Crystal record: NiGaF5 (Cmcm)

The starting structure is that of MnAlF5 (Cmcm), with Mn replaced by Ni, and Al replaced by Ga.

Method
VASP relaxed the atoms and the lattice in PBE+U, with PBE PAW potentials (F, Ni_pv, Ga_d), a 520 eV cutoff, Gaussian smearing of 0.05 eV, U = 6.2 eV on Ni d and 5×3×3 k-points along the computed cell's own vectors. r2SCAN was run once at that geometry, with no U, from the same starting spins. The spins are collinear and spin–orbit coupling is left out, so no moment has an orbital part. An atom's moment is the part within a sphere round it, so the atoms' moments needn't add up to the cell's. In a test, such moments on V to Ni lay typically 0.2 to 0.4 μB from measured ordered moments. In a test, a search of spin orders like the one below ended with antiparallel spins for three in four known antiferromagnets, and with parallel ones for seven in eight ferromagnets.

Computing times, on virtual CPUs of a shared server
Method | k-points | Work | Runs | Total CPU time
PBE+U (VASP) | 5×3×3 | 1 cell of 28 atoms, relaxed | 7 | 5.9 h
r2SCAN (VASP) | 5×3×3 | 1 cell of 28 atoms, fixed geometry | 1 | 2.3 h
A total includes any relaxation, mostly from another method's geometry, and further runs for band edges, spin states, other properties or references, whose cells and meshes can differ.

A machine-learned potential finds that the relaxed structure, once disturbed, distorts and gains about 18 meV per atom or more. The PBE+U formation energy is against the pure elements, each relaxed by the same method but with no U on Ni. It includes the fitted corrections of Wang et al. (2021) that the Materials Project uses: −0.462 eV for each F and −2.541 eV for each Ni. In a test on known compounds, such values lay typically 0.05 eV per atom from measured enthalpies, and over 0.18 in one case of ten. It doesn't show whether the crystal is stable against other compounds.

Structure
The crystal is orthorhombic (Cmcm). Its 28-atom cell in extended XYZ format, in Å:
28
Lattice="1.8452 -5.0111 0 7.3809 0 0 0 0 9.6223" pbc="T T T"
F 1.845 -1.858 7.217
F 3.69 -3.153 2.406
F 1.845 -4.323 1.024
F 3.69 -0.688 8.598
F 1.845 -1.619 3.757
F 3.69 -3.392 5.865
F 3.69 -3.392 8.569
F 1.845 -1.619 1.054
F 1.845 -4.323 3.787
F 3.69 -0.688 5.835
F 5.536 -1.858 7.217
F 7.381 -3.153 2.406
F 5.536 -4.323 1.024
F 7.381 -0.688 8.598
F 5.536 -1.619 3.757
F 7.381 -3.392 5.865
F 7.381 -3.392 8.569
F 5.536 -1.619 1.054
F 5.536 -4.323 3.787
F 7.381 -0.688 5.835
Ni 1.845 0 0
Ni 1.845 0 4.811
Ni 5.536 0 0
Ni 5.536 0 4.811
Ga 3.69 -2.079 7.217
Ga 1.845 -2.932 2.406
Ga 7.381 -2.079 7.217
Ga 5.536 -2.932 2.406

Spin moments in μB, in the same order of atoms:
PBE+U: 0.00 0.00 0.00 0.00 −0.01 −0.01 0.01 0.01 0.00 0.00 0.00 0.00 0.00 0.00 0.01 0.01 −0.01 −0.01 0.00 0.00 1.86 −1.86 −1.86 1.86 0.00 0.00 0.00 0.00
r2SCAN: 0.00 0.00 0.00 0.00 −0.02 −0.02 0.02 0.02 0.00 0.00 0.00 0.00 0.00 0.00 0.02 0.02 −0.02 −0.02 0.00 0.00 1.79 −1.79 −1.79 1.79 0.00 0.00 0.00 0.00

Results
Net spin moment of the 28-atom cell: PBE+U gives 0.00 μB, r2SCAN gives 0.00 μB
Formation energy: PBE+U gives −2.606 eV/atom
Volume: PBE+U gives 12.71 Å³ per atom

In PBE+U the state given has antiparallel spins that cancel, and a gap at the computed k-points. Its spins started with sizes of 3 μB on Ni. The cell was doubled to hold this order. The crystal was first relaxed from a start with parallel spins, and two other patterns of signs were then tried at that geometry. The lower lay 4 meV per atom of Ni below the first state, so it was relaxed in its turn and is the one given. The first had parallel spins, with a net moment of 8.00 μB for this cell. So small a difference leaves the true order open. The relaxation kept the symmetry of the atoms and their starting spins. Any distortions of under 0.02 Å were then averaged out.